Relaxed structures: TiAu

Hydrostatic pressure was applied to TiAu. The atoms and the lattice relaxed at each pressure.

TiAu (Pmma), at 2.5 GPa, spin-polarized, relaxed in PBEsol (VASP):
{"group": "Pmma", "cell": {"a": 4.57, "b": 2.862, "c": 4.889}, "sites": [["Au", "2f", 0.25, 0.5, 0.321], ["Ti", "2e", 0.25, 0, 0.8156]]}

TiAu (Pmma), at 5 GPa, spin-polarized, relaxed in PBEsol (VASP):
{"group": "Pmma", "cell": {"a": 4.559, "b": 2.828, "c": 4.884}, "sites": [["Au", "2f", 0.25, 0.5, 0.3218], ["Ti", "2e", 0.25, 0, 0.8173]]}

TiAu (Pmma), at 7.5 GPa, spin-polarized, relaxed in PBEsol (VASP):
{"group": "Pmma", "cell": {"a": 4.55, "b": 2.795, "c": 4.881}, "sites": [["Au", "2f", 0.25, 0.5, 0.3226], ["Ti", "2e", 0.25, 0, 0.8191]]}

TiAu (Pmma), at 10 GPa, spin-polarized, relaxed in PBEsol (VASP):
{"group": "Pmma", "cell": {"a": 4.536, "b": 2.774, "c": 4.871}, "sites": [["Au", "2f", 0.25, 0.5, 0.3232], ["Ti", "2e", 0.25, 0, 0.8203]]}
